Relaxed structures from a DFT study of Cr on Sc's site in Sc2O3 (Ia-3)

They can include metastable forms and reference structures, such as a clean host or a free molecule. Learned potentials proposed many of the starting structures, and made any amorphous part.

A periodic cell (CrO48Sc31, charge +3), relaxed in r2SCAN:
80
Lattice="0 0 -9.8336 0 9.8336 0 9.8336 0 0" pbc="T T T"
Sc 7.351 2.103 -9.824
Sc 2.504 2.869 -9.78
O 8.548 8.62 -9.043
O 3.536 1.313 -8.92
O 6.329 3.628 -8.911
O 1.37 6.281 -8.906
O 9.127 1.252 -8.668
O 5.862 6.343 -8.567
O 3.887 8.456 -8.556
O 1.163 9.159 -8.613
O 6.254 0.946 -8.453
O 0.93 3.554 -8.545
O 8.546 5.905 -8.453
O 3.628 4.003 -8.445
Sc 9.807 7.372 -7.757
Sc 4.943 2.488 -7.723
Sc 2.827 0.069 -7.351
Sc 7.029 4.942 -7.378
Sc 2.107 4.963 -7.362
Sc 7.739 9.802 -7.393
Sc 0.051 2.491 -7.008
Sc 4.894 7.375 -7.042
O 1.298 0.935 -6.286
O 8.557 3.983 -6.332
O 3.617 5.874 -6.308
O 6.21 8.901 -6.347
O 3.977 1.407 -6.22
O 5.861 3.54 -6.222
O 0.928 6.338 -6.22
O 8.898 8.447 -6.245
O 8.451 1.293 -5.941
O 1.395 3.634 -5.862
O 6.297 6.218 -5.876
O 3.509 8.575 -5.866
Sc 7.367 2.805 -4.954
Sc 4.928 0.008 -4.93
Sc 9.818 0.006 -4.928
Sc 2.476 2.13 -4.899
Sc 4.917 4.926 -4.927
Sc 9.828 4.935 -4.93
Sc 2.459 7.041 -4.914
Sc 7.354 7.721 -4.948
O 6.329 1.282 -3.981
O 3.534 3.629 -3.975
O 8.428 6.217 -3.984
O 1.389 8.552 -3.912
O 0.941 1.392 -3.563
O 8.898 3.513 -3.634
O 3.962 6.304 -3.634
O 5.851 8.445 -3.637
O 3.623 0.94 -3.519
O 6.212 3.972 -3.547
O 1.269 5.869 -3.519
O 8.533 8.916 -3.545
Sc 4.94 2.475 -2.812
Sc 9.773 7.36 -2.83
Sc 2.113 0.006 -2.514
Sc 2.795 4.909 -2.481
Sc 7.705 4.91 -2.483
Sc 7.001 9.783 -2.483
Sc 9.81 2.508 -2.132
Sc 4.894 7.363 -2.131
O 1.286 3.904 -1.401
O 6.205 5.869 -1.415
O 3.557 8.905 -1.393
O 5.929 1.401 -1.295
O 3.984 3.532 -1.285
O 8.906 6.289 -1.303
O 8.662 0.697 -1.231
O 0.702 8.611 -1.183
O 8.441 3.566 -0.953
O 3.498 6.222 -0.944
O 6.264 8.545 -0.945
O 1.248 1.201 -0.696
Sc 4.913 0.01 -0.012
Cr 0.07 0.076 -0.019
Sc 4.934 4.942 -0.013
Sc 9.821 4.921 -0.006
Sc 7.372 7.045 -0.045
Sc 2.471 7.731 -0.027

A periodic cell (CrO96Sc63, charge +3), relaxed in r2SCAN:
160
Lattice="-9.8336 -9.8336 0 -9.8336 0 -9.8336 0 -9.8336 -9.8336" pbc="T T T"
Cr -19.66 -19.655 -19.659
O -11.074 -11.018 -18.952
O -13.803 -13.346 -18.39
O -16.049 -15.69 -18.271
Sc -12.64 -14.742 -17.206
Sc -11.935 -9.855 -17.187
Sc -14.76 -12.299 -16.861
Sc -9.779 -7.354 -16.83
O -13.446 -10.768 -16.16
O -16.044 -13.811 -16.14
O -10.775 -11.229 -16.108
O -8.538 -8.914 -16.147
O -15.687 -18.274 -16.05
O -13.808 -16.144 -16.045
O -11.23 -8.548 -15.773
O -18.27 -16.051 -15.686
O -13.364 -13.462 -15.695
Sc -12.296 -16.865 -14.762
Sc -14.749 -14.753 -14.751
Sc -12.299 -11.955 -14.75
Sc -17.205 -12.644 -14.739
Sc -14.75 -9.836 -14.75
Sc -9.828 -9.844 -14.743
Sc -7.361 -7.731 -14.725
Sc -9.834 -4.916 -14.747
O -13.343 -18.393 -13.804
O -16.14 -16.047 -13.809
O -11.234 -13.473 -13.813
O -8.45 -11.127 -13.818
O -13.351 -8.552 -13.82
O -15.694 -13.367 -13.458
O -13.813 -11.237 -13.47
O -8.9 -8.45 -13.472
O -10.77 -6.317 -13.468
O -10.765 -16.163 -13.448
O -13.457 -15.699 -13.365
O -8.548 -13.824 -13.351
O -11.123 -10.778 -13.385
O -6.197 -8.898 -13.352
O -18.389 -13.806 -13.342
Sc -14.738 -17.208 -12.642
Sc -9.833 -12.3 -12.64
Sc -16.861 -14.764 -12.296
Sc -11.951 -14.753 -12.3
Sc -2.829 -9.889 -12.311
Sc -12.639 -9.838 -12.297
Sc -7.726 -9.84 -12.287
Sc -11.938 -4.942 -12.303
Sc -14.749 -12.303 -11.951
Sc -9.85 -17.187 -11.937
Sc -4.938 -12.306 -11.939
Sc -9.829 -7.383 -11.94
O -8.544 -15.776 -11.231
O -13.469 -13.818 -11.234
O -16.106 -10.778 -11.228
O -6.195 -10.768 -11.219
O -11.121 -8.898 -11.231
O -8.541 -5.854 -11.217
O -11.013 -18.96 -11.074
O -10.774 -13.388 -11.123
O -8.894 -11.235 -11.122
O -13.815 -8.453 -11.124
O -3.897 -8.437 -11.121
O -5.845 -6.317 -11.119
O -10.755 -3.524 -11.126
O -18.945 -11.08 -11.018
O -11.226 -16.113 -10.776
O -16.159 -13.45 -10.765
O -6.314 -13.471 -10.771
O -13.383 -11.127 -10.775
O -3.52 -11.129 -10.757
O -8.434 -8.548 -10.772
O -11.218 -6.199 -10.766
Sc -17.19 -11.936 -9.853
Sc -12.307 -2.83 -9.884
Sc -7.35 -16.834 -9.78
Sc -9.841 -14.745 -9.827
Sc -12.296 -12.643 -9.834
Sc -7.379 -11.943 -9.83
Sc -14.742 -9.832 -9.841
Sc -9.832 -9.836 -9.833
Sc -4.924 -9.842 -9.825
Sc -12.285 -7.73 -9.837
Sc -2.483 -7.734 -9.822
Sc -7.369 -7.029 -9.833
Sc -14.747 -4.917 -9.834
Sc -9.825 -4.927 -9.839
Sc -4.917 -4.919 -9.833
O -8.447 -13.475 -8.9
O -11.231 -11.126 -8.895
O -16.147 -8.541 -8.912
O -6.281 -8.546 -8.891
O -13.351 -6.201 -8.896
O -3.507 -6.222 -8.903
O -8.441 -3.558 -8.891
O -0.701 -8.595 -8.653
O -8.652 -0.71 -8.592
O -8.912 -16.151 -8.539
O -13.82 -13.355 -8.548
O -15.77 -11.232 -8.547
O -5.849 -11.219 -8.543
O -10.771 -8.438 -8.544
O -8.89 -6.286 -8.543
O -11.124 -13.82 -8.45
O -8.543 -10.776 -8.435
O -13.471 -8.904 -8.447
O -3.554 -8.893 -8.442
O -6.196 -5.855 -8.432
O -11.12 -3.903 -8.436
Sc -9.836 -12.289 -7.727
Sc -14.725 -7.365 -7.728
Sc -4.916 -7.37 -7.715
Sc -9.821 -2.483 -7.735
Sc -7.727 -14.729 -7.361
Sc -16.833 -9.784 -7.355
Sc -11.94 -9.833 -7.38
Sc -7.026 -9.835 -7.369
Sc -7.715 -4.918 -7.367
Sc -2.805 -4.908 -7.37
Sc -9.831 -7.373 -7.026
Sc -4.928 -2.463 -7.026
O -13.468 -10.774 -6.315
O -8.542 -8.894 -6.281
O -1.275 -5.863 -6.321
O -11.118 -5.849 -6.314
O -6.208 -3.974 -6.302
O -8.895 -13.355 -6.198
O -10.765 -11.222 -6.195
O -5.851 -8.435 -6.196
O -3.97 -6.305 -6.209
O -8.901 -3.51 -6.219
O -11.216 -8.545 -5.851
O -8.432 -6.2 -5.852
O -3.525 -3.625 -5.858
O -6.321 -1.279 -5.862
O -6.313 -11.122 -5.847
Sc -12.303 -11.942 -4.939
Sc -9.839 -9.829 -4.925
Sc -7.366 -7.719 -4.915
Sc -2.46 -7.028 -4.927
Sc -9.832 -4.919 -4.918
Sc -4.915 -4.919 -4.916
Sc -7.37 -2.809 -4.906
Sc -4.914 -0.003 -4.916
O -6.301 -6.212 -3.971
O -1.395 -3.619 -3.976
O -8.436 -11.123 -3.903
O -8.89 -8.445 -3.554
O -5.857 -3.529 -3.622
O -3.977 -1.398 -3.617
O -11.126 -10.757 -3.52
O -6.219 -8.905 -3.507
O -3.621 -5.862 -3.526
Sc -9.883 -12.31 -2.825
Sc -4.904 -7.375 -2.805
Sc -7.734 -9.828 -2.482
Sc -7.024 -4.93 -2.462
O -3.616 -3.98 -1.395
O -5.859 -6.324 -1.276
O -8.592 -8.656 -0.701

A periodic cell (CrO96Sc63, charge +1, atomic moments summing to 1.9 μB), relaxed in r2SCAN:
160
Lattice="-9.8336 -9.8336 0 -9.8336 0 -9.8336 0 -9.8336 -9.8336" pbc="T T T"
O -11.118 -11.033 -18.886
O -13.804 -13.345 -18.386
O -16.044 -15.691 -18.272
Sc -12.636 -14.739 -17.211
Sc -11.912 -9.827 -17.219
Sc -14.751 -12.288 -16.858
Sc -9.813 -7.381 -16.861
O -13.45 -10.767 -16.156
O -16.04 -13.809 -16.144
O -10.769 -11.22 -16.089
O -8.54 -8.904 -16.136
O -15.69 -18.273 -16.048
O -13.809 -16.141 -16.044
O -18.271 -16.042 -15.687
O -13.357 -13.461 -15.695
O -11.229 -8.547 -15.717
Sc -12.292 -16.859 -14.753
Sc -14.748 -14.75 -14.751
Sc -12.292 -11.941 -14.764
Sc -17.21 -12.641 -14.746
Sc -9.83 -9.835 -14.75
Sc -7.372 -7.727 -14.741
O -13.345 -18.386 -13.803
O -16.138 -16.043 -13.81
O -11.231 -13.467 -13.814
O -8.446 -11.126 -13.811
O -13.356 -8.548 -13.814
O -15.691 -13.36 -13.465
O -13.809 -11.232 -13.469
O -8.899 -8.444 -13.463
O -10.771 -6.312 -13.463
O -10.766 -16.162 -13.448
O -13.46 -15.695 -13.361
O -8.55 -13.818 -13.353
O -11.122 -10.775 -13.375
O -6.201 -8.896 -13.355
O -18.383 -13.806 -13.347
Sc -14.739 -17.213 -12.635
Sc -9.837 -12.296 -12.642
Sc -16.856 -14.753 -12.294
Sc -11.942 -14.761 -12.294
Sc -2.808 -9.865 -12.284
Sc -12.64 -9.837 -12.297
Sc -7.728 -9.834 -12.29
Sc -11.938 -4.926 -12.295
Sc -9.857 -17.23 -11.907
Sc -14.751 -12.298 -11.948
Sc -4.93 -12.295 -11.936
Sc -9.832 -7.375 -11.938
O -8.551 -15.75 -11.23
O -13.463 -13.818 -11.23
O -16.061 -10.771 -11.235
O -6.205 -10.767 -11.222
O -11.122 -8.896 -11.229
O -8.541 -5.852 -11.22
O -11.062 -18.869 -11.102
O -10.772 -13.375 -11.124
O -18.823 -11.155 -11.084
O -8.898 -11.228 -11.122
O -13.812 -8.447 -11.125
O -3.932 -8.441 -11.116
O -5.851 -6.315 -11.118
O -10.767 -3.534 -11.128
O -11.231 -16.078 -10.771
O -16.152 -13.454 -10.774
O -6.315 -13.467 -10.77
O -13.366 -11.125 -10.776
O -3.529 -11.127 -10.758
O -8.438 -8.543 -10.77
O -11.221 -6.203 -10.765
Sc -17.222 -11.916 -9.864
Sc -12.286 -2.809 -9.865
Sc -7.381 -16.857 -9.8
Sc -9.838 -14.753 -9.83
Sc -12.295 -12.644 -9.836
Sc -7.379 -11.939 -9.831
Sc -14.747 -9.836 -9.837
Sc -9.834 -9.834 -9.833
Sc -4.92 -9.832 -9.829
Sc -2.447 -7.751 -9.802
Sc -12.289 -7.728 -9.835
Sc -7.374 -7.023 -9.83
Sc -9.831 -4.915 -9.835
Sc -4.917 -4.917 -9.833
O -8.447 -13.464 -8.901
O -11.23 -11.124 -8.896
O -16.139 -8.541 -8.909
O -6.301 -8.543 -8.89
O -13.353 -6.2 -8.896
O -3.516 -6.213 -8.891
O -8.438 -3.589 -8.895
O -0.843 -8.512 -8.583
O -8.608 -0.797 -8.565
O -8.901 -16.133 -8.538
O -13.817 -13.352 -8.548
O -15.736 -11.227 -8.55
O -5.856 -11.22 -8.542
O -10.771 -8.439 -8.543
O -8.896 -6.293 -8.543
O -11.127 -13.815 -8.446
O -8.546 -10.771 -8.437
O -13.464 -8.9 -8.444
O -3.607 -8.896 -8.431
O -6.205 -5.85 -8.436
O -11.117 -3.919 -8.436
Sc -9.813 -2.436 -7.76
Sc -9.837 -12.292 -7.728
Sc -14.739 -7.372 -7.73
Sc -4.918 -7.369 -7.719
Sc -7.73 -14.741 -7.371
Sc -16.86 -9.804 -7.382
Sc -11.94 -9.833 -7.376
Sc -7.028 -9.831 -7.369
Sc -7.727 -4.907 -7.372
Sc -2.812 -4.914 -7.372
Sc -9.831 -7.371 -7.024
Sc -4.928 -2.455 -7.03
O -13.467 -10.771 -6.311
O -8.546 -8.892 -6.291
O -1.285 -5.861 -6.318
O -11.118 -5.849 -6.313
O -6.208 -3.973 -6.305
O -8.897 -13.355 -6.203
O -10.768 -11.223 -6.203
O -5.859 -8.435 -6.197
O -3.977 -6.307 -6.202
O -8.902 -3.505 -6.218
O -6.312 -11.119 -5.852
O -11.222 -8.541 -5.855
O -8.437 -6.2 -5.851
O -3.53 -3.624 -5.855
O -6.323 -1.281 -5.863
Sc -12.295 -11.94 -4.925
Sc -9.838 -9.832 -4.916
Sc -4.917 -9.834 -4.916
Sc -7.376 -7.726 -4.902
Sc -2.458 -7.026 -4.92
Sc -9.834 -4.917 -4.917
Sc -4.92 -4.918 -4.915
Sc -0.001 -4.916 -4.916
Sc -7.377 -2.808 -4.913
Sc -4.917 0 -4.916
O -8.439 -11.12 -3.95
O -6.311 -6.206 -3.971
O -1.398 -3.624 -3.978
O -8.898 -8.447 -3.576
O -5.86 -3.526 -3.622
O -3.978 -1.395 -3.619
O -11.128 -10.763 -3.529
O -6.217 -8.9 -3.51
O -3.628 -5.858 -3.523
Sc -9.855 -12.285 -2.805
Sc -4.917 -7.379 -2.808
Sc -7.032 -4.928 -2.455
Sc -7.755 -9.842 -2.45
O -3.623 -3.975 -1.395
O -5.864 -6.322 -1.28
O -8.553 -8.636 -0.777
Sc -4.917 -4.916 0
Cr 0 0.002 0

A periodic cell (CrO96Sc63, charge -1, atomic moments summing to 3.5 μB), relaxed in r2SCAN:
160
Lattice="-9.8336 -9.8336 0 -9.8336 0 -9.8336 0 -9.8336 -9.8336" pbc="T T T"
O -11.294 -11.18 -18.657
O -13.823 -13.368 -18.369
O -16.032 -15.68 -18.264
Sc -12.647 -14.76 -17.209
Sc -11.93 -9.855 -17.23
Sc -14.747 -12.293 -16.851
Sc -9.834 -7.395 -16.882
O -16.04 -13.813 -16.134
O -13.464 -10.776 -16.133
O -8.546 -8.89 -16.133
O -15.688 -18.269 -16.03
O -13.814 -16.146 -16.031
O -10.766 -11.233 -16.008
O -18.271 -16.039 -15.689
O -13.353 -13.464 -15.684
O -11.221 -8.542 -15.692
Sc -9.837 -9.83 -14.751
Sc -12.287 -16.856 -14.741
Sc -14.748 -14.749 -14.744
Sc -17.215 -12.641 -14.743
Sc -12.293 -11.938 -14.744
Sc -7.377 -7.726 -14.749
O -13.362 -18.374 -13.817
O -16.144 -16.037 -13.809
O -11.225 -13.459 -13.808
O -8.44 -11.123 -13.812
O -13.352 -8.547 -13.813
O -10.771 -16.132 -13.46
O -15.691 -13.353 -13.456
O -13.818 -11.225 -13.454
O -8.895 -8.441 -13.456
O -10.768 -6.311 -13.464
O -8.545 -13.808 -13.36
O -6.208 -8.898 -13.355
O -13.46 -15.69 -13.348
O -18.379 -13.811 -13.348
O -11.123 -10.768 -13.346
Sc -14.751 -17.214 -12.641
Sc -9.834 -12.291 -12.644
Sc -16.856 -14.747 -12.285
Sc -11.935 -14.75 -12.284
Sc -12.647 -9.835 -12.289
Sc -7.727 -9.837 -12.293
Sc -2.791 -9.823 -12.286
Sc -11.941 -4.915 -12.293
Sc -9.818 -17.214 -11.933
Sc -14.762 -12.287 -11.929
Sc -4.91 -12.29 -11.944
Sc -9.835 -7.378 -11.94
O -11.133 -18.677 -11.282
O -8.54 -15.644 -11.22
O -13.463 -13.809 -11.224
O -16.041 -10.768 -11.221
O -6.206 -10.772 -11.229
O -11.122 -8.899 -11.226
O -8.542 -5.865 -11.23
O -10.774 -13.344 -11.119
O -18.751 -11.186 -11.097
O -8.895 -11.228 -11.12
O -13.814 -8.439 -11.125
O -3.99 -8.446 -11.122
O -5.854 -6.309 -11.12
O -10.768 -3.533 -11.121
O -11.218 -16.019 -10.76
O -16.15 -13.459 -10.766
O -6.307 -13.454 -10.77
O -13.359 -11.119 -10.767
O -3.525 -11.125 -10.778
O -8.439 -8.549 -10.771
O -11.232 -6.215 -10.779
Sc -7.38 -16.859 -9.848
Sc -9.828 -14.741 -9.832
Sc -12.295 -12.64 -9.832
Sc -17.244 -11.918 -9.819
Sc -7.371 -11.937 -9.832
Sc -14.76 -9.829 -9.83
Sc -9.833 -9.834 -9.834
Sc -4.907 -9.838 -9.837
Sc -12.296 -7.731 -9.835
Sc -2.423 -7.75 -9.848
Sc -7.372 -7.028 -9.835
Sc -9.838 -4.926 -9.835
Sc -4.917 -4.917 -9.833
Sc -12.287 -2.809 -9.819
O -8.434 -13.453 -8.888
O -11.227 -11.119 -8.896
O -16.142 -8.542 -8.889
O -6.307 -8.548 -8.9
O -13.359 -6.214 -8.897
O -3.517 -6.209 -8.901
O -8.449 -3.648 -8.907
O -0.916 -8.481 -8.57
O -8.898 -16.134 -8.546
O -13.813 -13.358 -8.547
O -15.677 -11.222 -8.545
O -5.853 -11.229 -8.542
O -10.772 -8.439 -8.546
O -8.893 -6.324 -8.548
O -11.124 -13.802 -8.437
O -8.544 -10.769 -8.441
O -13.461 -8.895 -8.438
O -3.626 -8.899 -8.446
O -6.203 -5.858 -8.443
O -11.126 -4.024 -8.447
O -8.533 -0.991 -8.384
Sc -9.832 -12.289 -7.727
Sc -14.757 -7.377 -7.723
Sc -4.905 -7.381 -7.738
Sc -9.848 -2.453 -7.734
Sc -7.726 -14.752 -7.374
Sc -16.876 -9.844 -7.381
Sc -11.94 -9.831 -7.374
Sc -7.02 -9.833 -7.378
Sc -7.732 -4.918 -7.382
Sc -2.811 -4.921 -7.381
Sc -9.833 -7.377 -7.023
Sc -4.916 -2.454 -7.026
O -13.458 -10.77 -6.312
O -8.544 -8.899 -6.321
O -11.122 -5.86 -6.307
O -1.288 -5.856 -6.319
O -6.207 -3.978 -6.319
O -8.898 -13.356 -6.203
O -10.772 -11.227 -6.211
O -5.849 -8.443 -6.213
O -3.976 -6.314 -6.211
O -8.895 -3.536 -6.207
O -6.315 -11.121 -5.854
O -11.227 -8.545 -5.855
O -8.442 -6.208 -5.859
O -3.523 -3.63 -5.858
O -6.305 -1.293 -5.849
Sc -12.289 -11.941 -4.918
Sc -9.829 -9.837 -4.916
Sc -4.917 -9.834 -4.917
Sc -7.374 -7.73 -4.923
Sc -2.452 -7.026 -4.924
Sc -9.833 -4.917 -4.917
Sc -4.918 -4.919 -4.923
Sc 0 -4.917 -4.917
Sc -7.38 -2.812 -4.926
Sc -4.917 0 -4.917
O -8.445 -11.125 -3.974
O -6.314 -6.203 -3.983
O -1.396 -3.629 -3.977
O -8.901 -8.435 -3.659
O -5.852 -3.521 -3.636
O -3.979 -1.399 -3.637
O -11.121 -10.777 -3.534
O -6.202 -8.891 -3.534
O -3.627 -5.855 -3.533
Sc -9.833 -12.272 -2.785
Sc -4.92 -7.375 -2.816
Sc -7.02 -4.908 -2.458
Sc -7.737 -9.812 -2.437
O -3.635 -3.987 -1.403
O -5.844 -6.299 -1.298
O -8.373 -8.488 -1.01
Sc -4.917 -4.917 0
Cr 0.001 0 0.001

A periodic cell (CrO96Sc63, atomic moments summing to 2.7 μB), relaxed in r2SCAN:
160
Lattice="-9.8336 -9.8336 0 -9.8336 0 -9.8336 0 -9.8336 -9.8336" pbc="T T T"
O -11.169 -11.092 -18.791
O -13.807 -13.349 -18.383
O -16.043 -15.69 -18.274
Sc -12.641 -14.743 -17.211
Sc -11.913 -9.847 -17.232
Sc -14.751 -12.29 -16.858
Sc -9.823 -7.389 -16.871
O -13.456 -10.773 -16.151
O -16.042 -13.809 -16.142
O -10.769 -11.229 -16.055
O -8.542 -8.898 -16.137
O -15.688 -18.273 -16.042
O -13.809 -16.143 -16.041
O -18.273 -16.043 -15.689
O -13.359 -13.462 -15.69
O -11.226 -8.546 -15.71
Sc -12.29 -16.858 -14.75
Sc -14.752 -14.753 -14.753
Sc -12.293 -11.94 -14.758
Sc -9.835 -9.834 -14.753
Sc -17.211 -12.641 -14.743
Sc -7.372 -7.727 -14.748
O -13.348 -18.383 -13.806
O -16.142 -16.041 -13.809
O -11.23 -13.463 -13.814
O -8.443 -11.123 -13.812
O -13.354 -8.547 -13.815
O -10.773 -16.151 -13.456
O -15.689 -13.359 -13.462
O -13.814 -11.231 -13.464
O -8.896 -8.443 -13.462
O -10.771 -6.312 -13.464
O -13.461 -15.69 -13.359
O -8.546 -13.815 -13.354
O -11.125 -10.772 -13.364
O -6.203 -8.896 -13.355
O -18.383 -13.807 -13.348
Sc -14.742 -17.211 -12.641
Sc -9.836 -12.294 -12.647
Sc -16.857 -14.75 -12.29
Sc -11.939 -14.758 -12.293
Sc -12.646 -9.837 -12.294
Sc -7.727 -9.836 -12.292
Sc -2.796 -9.844 -12.279
Sc -11.939 -4.918 -12.294
Sc -9.847 -17.232 -11.913
Sc -14.757 -12.294 -11.94
Sc -4.918 -12.295 -11.94
Sc -9.831 -7.376 -11.94
O -11.092 -18.791 -11.169
O -8.545 -15.711 -11.227
O -13.463 -13.814 -11.23
O -16.055 -10.769 -11.23
O -6.205 -10.771 -11.225
O -11.122 -8.897 -11.229
O -8.544 -5.856 -11.224
O -10.771 -13.363 -11.125
O -18.79 -11.17 -11.092
O -8.897 -11.229 -11.122
O -13.811 -8.444 -11.123
O -3.956 -8.441 -11.121
O -5.852 -6.312 -11.121
O -10.769 -3.529 -11.124
O -11.229 -16.056 -10.769
O -16.151 -13.456 -10.773
O -6.312 -13.464 -10.771
O -13.364 -11.126 -10.772
O -3.53 -11.124 -10.769
O -8.437 -8.545 -10.77
O -11.224 -6.206 -10.771
Sc -7.388 -16.872 -9.824
Sc -9.833 -14.753 -9.835
Sc -12.293 -12.647 -9.835
Sc -17.232 -11.913 -9.847
Sc -7.375 -11.94 -9.832
Sc -14.753 -9.835 -9.834
Sc -9.833 -9.834 -9.834
Sc -4.914 -9.832 -9.833
Sc -2.434 -7.755 -9.82
Sc -12.291 -7.728 -9.835
Sc -7.373 -7.021 -9.832
Sc -9.833 -4.914 -9.832
Sc -4.916 -4.917 -9.834
Sc -12.279 -2.796 -9.842
O -8.443 -13.462 -8.896
O -11.229 -11.122 -8.897
O -16.137 -8.543 -8.898
O -6.303 -8.542 -8.895
O -13.355 -6.204 -8.896
O -3.515 -6.212 -8.894
O -8.438 -3.612 -8.898
O -0.876 -8.498 -8.575
O -8.898 -16.138 -8.543
O -13.815 -13.355 -8.546
O -15.711 -11.226 -8.546
O -5.856 -11.223 -8.544
O -10.769 -8.438 -8.545
O -8.895 -6.304 -8.542
O -8.575 -0.876 -8.498
O -11.123 -13.812 -8.443
O -8.544 -10.77 -8.438
O -13.461 -8.897 -8.442
O -3.612 -8.899 -8.438
O -6.203 -5.853 -8.437
O -11.121 -3.957 -8.44
Sc -9.82 -2.435 -7.754
Sc -9.835 -12.292 -7.727
Sc -14.749 -7.372 -7.727
Sc -4.909 -7.374 -7.727
Sc -7.727 -14.749 -7.373
Sc -16.871 -9.823 -7.388
Sc -11.94 -9.832 -7.375
Sc -7.02 -9.83 -7.373
Sc -7.727 -4.91 -7.374
Sc -2.81 -4.917 -7.377
Sc -9.83 -7.374 -7.02
Sc -4.925 -2.456 -7.026
O -13.463 -10.771 -6.312
O -8.542 -8.895 -6.303
O -11.12 -5.852 -6.313
O -1.284 -5.861 -6.319
O -6.206 -3.977 -6.308
O -8.896 -13.355 -6.203
O -10.77 -11.224 -6.205
O -5.852 -8.437 -6.203
O -3.977 -6.309 -6.206
O -8.894 -3.516 -6.211
O -6.312 -11.121 -5.853
O -11.224 -8.544 -5.855
O -8.437 -6.204 -5.853
O -3.525 -3.626 -5.858
O -6.319 -1.284 -5.86
Sc -12.295 -11.94 -4.919
Sc -9.832 -9.833 -4.914
Sc -4.917 -9.834 -4.917
Sc -7.373 -7.727 -4.909
Sc -2.455 -7.026 -4.924
Sc -9.833 -4.917 -4.917
Sc -4.914 -4.915 -4.915
Sc 0 -4.917 -4.917
Sc -7.377 -2.81 -4.917
Sc -4.917 0 -4.917
O -8.441 -11.121 -3.957
O -6.308 -6.206 -3.977
O -1.393 -3.624 -3.978
O -8.898 -8.438 -3.611
O -5.857 -3.525 -3.626
O -3.978 -1.394 -3.624
O -11.124 -10.769 -3.53
O -6.211 -8.894 -3.516
O -3.625 -5.858 -3.525
Sc -9.843 -12.279 -2.796
Sc -4.916 -7.377 -2.809
Sc -7.026 -4.924 -2.456
Sc -7.754 -9.821 -2.435
O -3.624 -3.978 -1.393
O -5.86 -6.319 -1.284
O -8.498 -8.575 -0.876
Sc -4.917 -4.917 0
Cr 0.001 0 0
